Relaxed structures: CuCr2S4

In CuCr2S4 at 1.5 GPa, every Cr atom was replaced by Mn or Fe. Each began in the structure of CuCr2S4, and the atoms and the lattice relaxed at 1.5 GPa within its symmetry.

CuCr2S4 (Fd-3m), at 1.5 GPa, spin-polarized, relaxed in r2SCAN (VASP):
{"group": "Fd-3m", "origin": 2, "cell": {"a": 9.784}, "sites": [["Cr", "16d", 0, 0, 0.5], ["Cu", "8a", 0.125, 0.125, 0.125], ["S", "32e", 0.0071, 0.0071, 0.7429]]}

CuMn2S4 (Fd-3m), at 1.5 GPa, spin-polarized, relaxed in r2SCAN (VASP):
{"group": "Fd-3m", "origin": 2, "cell": {"a": 9.839}, "sites": [["Cu", "8b", 0.125, 0.125, 0.625], ["Mn", "16c", 0, 0, 0], ["S", "32e", 0.0067, 0.0067, 0.2433]]}

CuMn2S4 (Fd-3m), at 1.5 GPa, spin-polarized, relaxed in PBEsol (GPAW):
{"group": "Fd-3m", "origin": 2, "cell": {"a": 9.529}, "sites": [["Cu", "8b", 0.125, 0.125, 0.625], ["Mn", "16c", 0, 0, 0], ["S", "32e", 0.0088, 0.0088, 0.2412]]}

CuFe2S4 (Fd-3m), at 1.5 GPa, spin-polarized, relaxed in r2SCAN (VASP):
{"group": "Fd-3m", "origin": 2, "cell": {"a": 9.504}, "sites": [["Cu", "8b", 0.125, 0.125, 0.625], ["Fe", "16c", 0, 0, 0], ["S", "32e", 0.01, 0.01, 0.24]]}

CuFe2S4 (Fd-3m), at 1.5 GPa, spin-polarized, relaxed in PBEsol (GPAW):
{"group": "Fd-3m", "origin": 2, "cell": {"a": 9.366}, "sites": [["Cu", "8a", 0.125, 0.125, 0.125], ["Fe", "16d", 0, 0, 0.5], ["S", "32e", 0.0108, 0.0108, 0.7392]]}
